Crystal record: Ni12InSi3 (P4/mmm)

This crystal was derived from Ni12AlSi3 (P4/mmm) by replacing Al by In.

Method
The geometry is from r2SCAN (our DFT code, 500 eV cutoff) under symmetry constraints. Values from the hybrid HSE06 (our DFT code) and PBEsol (our DFT code) follow a separate relaxation.

Computing times, on virtual CPUs of a shared AMD EPYC server
Method | k-points | One run
r2SCAN (our DFT code) | 9×9×2 | 79 s on 1 CPU
r2SCAN (VASP) | 9×9×2 | not given
PBEsol (our DFT code) | 9×9×2 | 46 s on 1 CPU
r2SCAN (our DFT code, second run) | 9×9×2 | 44 s on 1 CPU
HSE06 (our DFT code) | 9×9×2 | 1.7 min on 8 CPUs
One run is the wall time to compute the 16-atom cell from scratch, at fixed geometry with those k-points, plus any analysis of its bands, orbitals and charges, which differs between methods.

The properties listed below are for a state with no moment on Ni. HSE06 tends to make a metal's bands too wide and its moments too large, so a GGA is often nearer to measurement. The density of states is a broadened average over interpolated bands, and can be 20% or more from the value at the Fermi level itself.

Structure
data_Ni12InSi3
_symmetry_space_group_name_H-M 'P4/mmm'
_symmetry_Int_Tables_number 123
_cell_length_a 3.528
_cell_length_b 3.528
_cell_length_c 14.064
_cell_angle_alpha 90
_cell_angle_beta 90
_cell_angle_gamma 90
loop_
_atom_site_label
_atom_site_fract_x
_atom_site_fract_y
_atom_site_fract_z
In1 0.5 0.5 0
Si1 0.5 0.5 0.5
Si2 0.5 0.5 0.2565
Ni1 0 0 0
Ni2 0 0 0.5
Ni3 0 0 0.26
Ni4 0 0.5 0.1406
Ni5 0 0.5 0.3795

Stability
At 0 K, PBEsol finds no imaginary vibration at the zone centre, though the machine-learned potential SevenNet-0 finds it unstable, with imaginary vibration in a supercell of 64 atoms (down to 72i cm⁻¹).

Properties
Formation energy (eV/atom): r2SCAN gives −0.325, HSE06 gives −0.291, PBEsol gives −0.404
Volume per atom (Å³): r2SCAN gives 10.94, HSE06 gives 10.93, PBEsol gives 10.89
Bulk modulus (GPa): PBEsol gives 221
Density of states within 0.4 eV of E_F (states/eV per atom): r2SCAN gives 0.76, HSE06 gives 0.50, PBEsol gives 0.82

It has no band gap in r2SCAN, and the states at the Fermi level are mainly Ni d. It has none in HSE06 either.